Relaxed structures: Mg2SiO4

One point defect at a time was put into Mg2SiO4: O vacancy; Si interstitial. The perfect cell has 56 atoms. Its lattice was held, and the atoms relaxed.

Mg2SiO4 (I-42d), relaxed in HSE06:
{"group": "I-42d", "cell": {"a": 6.956, "c": 6.501}, "sites": [["Mg", "8d", 0.173, 0.25, 0.625], ["O", "16e", 0.0042, 0.1963, 0.8618], ["Si", "4a", 0, 0, 0]]}

Mg2SiO4 (I-42d), relaxed in r2SCAN+D3(BJ)-ATM:
{"group": "I-42d", "cell": {"a": 6.912, "c": 6.37}, "sites": [["Mg", "8d", 0.1929, 0.25, 0.625], ["O", "16e", 0.0221, 0.201, 0.8672], ["Si", "4a", 0, 0, 0]]}

A neutral O vacancy in Mg2SiO4 (I-42d), 56-atom cell, relaxed in r2SCAN:
55
Lattice="6.9338 0 -6.4459 0 6.9338 -6.4459 0 6.9338 6.4459" pbc="T T T"
O 6.897 9.011 -10.403
O 4.86 6.846 -8.901
Mg 5.705 8.668 -8.867
Si 3.485 6.944 -8.018
O 6.805 1.368 -7.299
O 6.91 8.313 -7.347
Mg 5.237 4.761 -7.249
O 3.396 5.562 -7.149
O 3.577 8.314 -7.134
Si 6.92 13.849 -6.438
Mg 4.729 1.704 -5.718
O 5.57 3.546 -5.714
O 5.549 10.548 -5.703
Mg 2.201 5.197 -5.633
O 5.572 6.849 -5.594
O 1.362 7.015 -5.551
Mg 4.753 8.695 -5.6
Si 6.912 10.424 -4.803
O 3.599 2.061 -4.148
O 3.37 4.824 -4.088
Mg 5.212 5.649 -4.058
O 3.55 9.035 -4.064
O 3.357 11.796 -4.1
Mg 1.765 8.122 -3.958
O 6.774 9.024 -3.964
Mg 5.2 12.597 -4
O 0.105 4.85 -3.898
Si 3.492 3.421 -3.251
Si 3.455 10.429 -3.206
O 4.835 6.793 -2.503
O 2.088 3.252 -2.417
Mg 1.362 5.121 -2.362
Mg 5.603 8.65 -2.4
Mg 1.259 12.166 -2.434
O 4.846 3.539 -2.346
O 2.089 10.353 -2.316
O 4.843 10.525 -2.346
Si 3.331 6.945 -1.793
O 3.228 5.541 -0.876
O 0.151 5.579 -0.872
O 0.094 12.484 -0.88
Mg 1.733 2.151 -0.804
Mg 5.145 4.803 -0.833
O 3.542 8.291 -0.826
Mg 1.76 9.196 -0.763
Si 0.036 6.955 0.01
O 1.386 3.384 0.691
Mg 2.186 5.221 0.788
O 1.372 10.314 0.791
O 5.528 6.796 0.863
O 1.386 7.055 0.925
Si 0.027 3.448 1.594
O 0.107 4.834 2.465
Mg 1.722 8.257 2.466
O 2.098 7.059 4.009

A neutral O vacancy in Mg2SiO4 (I-42d), 56-atom cell, relaxed in r2SCAN+D3(BJ)-ATM:
55
Lattice="6.9123 0 -6.3698 0 6.9123 -6.3698 0 6.9123 6.3698" pbc="T T T"
O 6.834 8.972 -10.293
O 4.856 6.778 -8.786
Mg 5.631 8.642 -8.767
Si 3.473 6.922 -7.927
O 6.847 8.302 -7.255
O 6.745 1.38 -7.196
Mg 5.216 4.8 -7.165
O 3.337 5.532 -7.081
O 3.609 8.303 -7.069
Si 6.902 13.811 -6.356
Mg 4.766 1.705 -5.65
O 5.539 3.584 -5.631
Mg 2.138 5.183 -5.566
O 5.519 10.556 -5.625
O 5.543 6.787 -5.543
O 1.371 7.04 -5.49
Mg 4.784 8.666 -5.535
Si 6.889 10.391 -4.746
O 3.631 2.042 -4.082
O 3.318 4.82 -4.031
Mg 5.198 5.579 -4.011
O 3.577 8.992 -4.007
O 3.301 11.77 -4.036
Mg 5.18 12.505 -3.957
O 0.143 4.849 -3.867
Mg 1.757 8.136 -3.89
O 6.711 8.984 -3.93
Si 3.48 3.413 -3.213
Si 3.443 10.392 -3.17
O 4.838 6.727 -2.455
O 2.07 3.206 -2.399
Mg 5.539 8.621 -2.368
Mg 1.307 12.123 -2.4
O 4.841 3.573 -2.331
Mg 1.398 5.096 -2.335
O 2.069 10.267 -2.3
O 4.839 10.531 -2.332
Si 3.324 6.926 -1.781
O 3.183 5.519 -0.878
O 0.185 5.555 -0.855
Mg 1.73 2.099 -0.789
Mg 5.132 4.846 -0.826
O 3.577 8.278 -0.831
O 0.145 12.433 -0.844
Mg 1.759 9.118 -0.741
Si 0.034 6.937 0.005
O 1.392 3.344 0.688
Mg 2.133 5.209 0.778
O 5.5 6.739 0.842
O 1.38 10.239 0.8
O 1.394 7.078 0.895
Si 0.029 3.441 1.576
O 0.152 4.834 2.426
Mg 1.715 8.278 2.437
O 2.079 7.074 3.971

A neutral Si interstitial in Mg2SiO4 (I-42d), 56-atom cell, relaxed in HSE06:
57
Lattice="6.9559 0 -6.5008 0 6.9559 -6.5008 0 6.9559 6.5008" pbc="T T T"
Mg 6.015 8.442 -9.061
O 4.742 6.908 -8.697
Si 3.33 6.957 -7.891
O 6.708 1.309 -7.369
Mg 5.276 4.983 -7.408
O 6.922 8.394 -7.342
O 3.304 5.52 -7.137
O 3.253 8.244 -6.923
Mg 4.86 1.881 -5.92
O 5.664 3.652 -5.92
O 5.669 10.506 -5.789
O 5.631 6.89 -5.682
Mg 4.752 8.706 -5.734
Mg 2.485 5.021 -5.483
O 1.916 6.744 -4.722
Si 0.291 6.475 -4.57
O 3.762 1.817 -4.211
O 3.348 11.983 -4.197
O 3.719 4.567 -4.054
O 0.407 4.8 -4.061
Mg 5.294 5.777 -4.085
O 0.078 9.181 -4.124
O 3.767 9.254 -4.121
Mg 4.603 13.471 -4.119
O 6.885 9.084 -3.976
Mg 1.99 8.48 -3.858
Si 3.587 10.644 -3.29
Si 3.66 3.169 -3.238
O 4.749 6.981 -2.652
O 2.179 3.133 -2.531
Mg 5.542 8.818 -2.514
O 2.164 10.407 -2.486
Mg 1.208 12.166 -2.519
O 4.922 10.731 -2.389
Mg 1.567 5.221 -2.315
O 4.891 3.114 -2.205
O 2.04 7.325 -2.234
Si 3.518 7.057 -1.598
O 6.691 5.522 -1.279
O 3.245 5.497 -1.025
Mg 1.577 2.174 -0.891
Mg 5.055 4.514 -0.861
O 0.224 5.646 -0.886
O 3.687 8.53 -0.884
Mg 1.81 9.173 -0.92
Si 6.524 6.747 -0.226
Si 0.093 7.015 -0.001
O 4.974 6.753 0.394
O 1.421 3.483 0.557
Mg 2.206 5.277 0.698
O 1.473 10.268 0.704
O 1.453 7.105 0.909
Si 0.07 3.571 1.466
Si 0.08 10.379 1.557
O 0.135 4.925 2.368
Mg 1.744 8.257 2.502
O 2.054 7.043 4.079

A neutral Si interstitial in Mg2SiO4 (I-42d), 56-atom cell, relaxed in PBEsol:
57
Lattice="6.9493 0 -6.3789 0 6.9493 -6.3789 0 6.9493 6.3789" pbc="T T T"
Mg 5.984 8.42 -8.898
O 4.743 6.876 -8.518
Si 3.316 6.972 -7.726
Mg 5.275 5.05 -7.26
O 6.668 1.335 -7.215
O 6.868 8.42 -7.171
O 3.206 5.485 -7.06
O 3.275 8.248 -6.738
Mg 4.955 1.926 -5.832
O 5.659 3.724 -5.769
O 5.626 10.559 -5.665
O 5.617 6.816 -5.597
Mg 4.838 8.695 -5.631
Mg 2.412 5.029 -5.38
O 1.847 6.76 -4.619
Si 0.205 6.501 -4.459
O 3.804 1.776 -4.171
O 0.058 9.133 -4.057
O 3.278 11.997 -4.085
Mg 4.492 13.52 -4.089
O 3.686 4.583 -3.987
Mg 5.335 5.709 -3.99
O 3.827 9.216 -4.016
O 0.385 4.817 -3.948
O 6.802 9.042 -3.916
Mg 2.022 8.482 -3.747
Si 3.663 3.152 -3.212
Si 3.599 10.635 -3.218
O 2.153 3.075 -2.557
O 4.781 6.903 -2.555
Mg 5.44 8.806 -2.47
O 2.15 10.338 -2.455
Mg 1.33 12.166 -2.459
Mg 1.631 5.238 -2.31
O 4.951 10.769 -2.342
O 4.901 3.112 -2.178
O 2.082 7.323 -2.097
Si 3.589 7.019 -1.431
O 6.74 5.477 -1.283
O 3.207 5.401 -1.001
Mg 1.575 2.119 -0.912
Mg 5.033 4.529 -0.866
O 0.276 5.618 -0.869
O 3.757 8.611 -0.907
Mg 1.829 9.115 -0.874
Si 6.499 6.727 -0.267
Si 0.112 7.003 -0.006
O 4.866 6.717 0.226
O 1.454 3.409 0.537
Mg 2.119 5.243 0.684
O 1.47 10.225 0.743
O 1.502 7.145 0.871
Si 0.106 3.562 1.442
Si 0.042 10.385 1.553
O 0.247 4.948 2.299
Mg 1.72 8.335 2.434
O 2.025 7.13 4.014

A neutral Si interstitial in Mg2SiO4 (I-42d), 56-atom cell, relaxed in r2SCAN:
57
Lattice="6.9338 0 -6.4459 0 6.9338 -6.4459 0 6.9338 6.4459" pbc="T T T"
Mg 5.992 8.407 -8.99
O 4.728 6.874 -8.609
Si 3.309 6.942 -7.815
O 6.669 1.31 -7.292
Mg 5.258 5.008 -7.344
O 6.868 8.39 -7.262
O 3.244 5.485 -7.102
O 3.244 8.218 -6.836
Mg 4.899 1.88 -5.884
O 5.644 3.673 -5.87
Mg 4.773 8.681 -5.694
O 5.638 10.508 -5.73
O 5.602 6.835 -5.645
Mg 2.462 5 -5.434
O 1.907 6.717 -4.655
Si 0.275 6.456 -4.516
O 3.791 1.782 -4.186
O 3.307 11.958 -4.15
O 0.06 9.153 -4.094
O 3.784 9.214 -4.077
Mg 4.543 13.461 -4.101
O 3.711 4.547 -4.025
O 0.398 4.783 -3.999
Mg 5.297 5.739 -4.043
O 6.825 9.036 -3.943
Mg 1.989 8.472 -3.825
Si 3.585 10.614 -3.26
Si 3.664 3.142 -3.22
O 4.738 6.932 -2.621
O 2.167 3.086 -2.548
Mg 5.481 8.79 -2.488
O 2.154 10.35 -2.473
Mg 1.253 12.134 -2.499
O 4.922 10.724 -2.369
Mg 1.58 5.201 -2.311
O 4.881 3.101 -2.173
O 2.027 7.325 -2.184
Si 3.512 7.032 -1.561
O 6.691 5.485 -1.287
O 3.21 5.459 -1.023
Mg 1.567 2.143 -0.905
Mg 5.023 4.52 -0.852
O 0.25 5.624 -0.876
O 3.709 8.531 -0.892
Mg 1.807 9.128 -0.902
Si 6.509 6.707 -0.233
Si 0.096 6.996 -0.001
O 4.939 6.696 0.35
O 1.433 3.442 0.544
Mg 2.161 5.257 0.691
O 1.471 10.213 0.731
O 1.467 7.113 0.891
Si 0.08 3.566 1.444
Si 0.062 10.349 1.561
O 0.186 4.93 2.326
Mg 1.734 8.274 2.471
O 2.036 7.063 4.044

A neutral Si interstitial in Mg2SiO4 (I-42d), 56-atom cell, relaxed in r2SCAN+D3(BJ)-ATM:
57
Lattice="6.9123 0 -6.3698 0 6.9123 -6.3698 0 6.9123 6.3698" pbc="T T T"
Mg 5.965 8.377 -8.888
O 4.715 6.844 -8.503
Si 3.294 6.928 -7.72
Mg 5.238 5.015 -7.254
O 6.635 1.311 -7.197
O 6.822 8.377 -7.156
O 3.192 5.454 -7.05
O 3.243 8.196 -6.736
Mg 4.924 1.885 -5.82
O 5.628 3.683 -5.793
O 5.607 10.503 -5.651
O 5.577 6.788 -5.585
Mg 4.794 8.656 -5.635
Mg 2.438 4.988 -5.369
O 1.883 6.705 -4.603
Si 0.252 6.442 -4.453
O 3.798 1.766 -4.146
O 0.053 9.114 -4.052
O 3.274 11.933 -4.084
Mg 4.506 13.432 -4.071
O 3.699 4.542 -3.979
Mg 5.305 5.701 -3.98
O 3.794 9.175 -4.024
O 0.391 4.775 -3.93
O 6.781 8.994 -3.899
Mg 1.994 8.451 -3.775
Si 3.658 3.132 -3.191
Si 3.578 10.578 -3.219
O 4.727 6.891 -2.574
O 2.154 3.067 -2.542
Mg 5.434 8.76 -2.459
Mg 1.3 12.1 -2.466
O 2.143 10.293 -2.449
Mg 1.593 5.181 -2.287
O 4.919 10.702 -2.34
O 4.87 3.093 -2.141
O 2.027 7.308 -2.127
Si 3.516 7.001 -1.496
O 6.685 5.457 -1.295
O 3.181 5.415 -1.007
Mg 1.561 2.111 -0.915
O 0.26 5.598 -0.865
O 3.712 8.531 -0.882
Mg 1.802 9.084 -0.88
Mg 4.996 4.522 -0.842
Si 6.483 6.676 -0.248
Si 0.097 6.971 -0.001
O 4.894 6.658 0.292
O 1.444 3.406 0.526
Mg 2.121 5.232 0.689
O 1.468 10.17 0.745
O 1.479 7.108 0.869
Si 0.095 3.553 1.421
Si 0.05 10.323 1.557
O 0.233 4.926 2.281
Mg 1.727 8.281 2.427
O 2.016 7.082 4
